Orthorhombic Mo3SnS4Se4 from first principles

The starting structure is that of MoS2 (P6_3/mmc), with 1/4 of the Mo replaced by Sn and 1/2 of the S replaced by Se in one ordered arrangement.

How was it computed?
VASP relaxed the cell in PBE+D3(BJ), with PBE PAW potentials (S, Se, Mo_sv, Sn_d), a 450 eV cutoff, Gaussian smearing of 0.1 eV.

Computing times, on virtual CPUs of a shared server
Method | k-points | One run
PBE+D3(BJ) (VASP) | 11×3×6 | 4.1 min on 2 CPUs
One run is the wall time to compute the 12-atom cell from scratch, at fixed geometry with those k-points, plus any analysis of its bands, orbitals and charges, which differs between methods.

A machine-learned potential finds that this structure, once disturbed, distorts and gains at least 14 meV per atom. The density of states is a broadened average over interpolated bands, and can be 20% or more from the value at the Fermi level itself. The formation energy's elemental references include the S8 molecule. The k-mesh alone can make changes of about 3% in the density of states, so its trend here is hardly resolved.

Where are the atoms?
Orthorhombic, Pmm2 (No. 25), with a = 3.244 Å, b = 12.369 Å, c = 5.961 Å
S 2g (0, 0.1227, 0.331), 2g (0, 0.3724, 0.695)
Se 2h (1/2, 0.3578, 0.140), 2h (1/2, 0.1322, 0.831)
Mo 1c (1/2, 0, 0.170), 1d (1/2, 1/2, 0.830), 1a (0, 0, 0.652)
Sn 1b (0, 1/2, 0.356)

What does the calculation predict?
Formation energy (eV/atom): PBE+D3(BJ) gives −0.539
Volume per atom (Å³): PBE+D3(BJ) gives 19.93
Density of states within 0.4 eV of E_F (states/eV per atom): PBE+D3(BJ) gives 0.24

It has no band gap in PBE+D3(BJ), and the states at the Fermi level are mainly Mo d and Se p.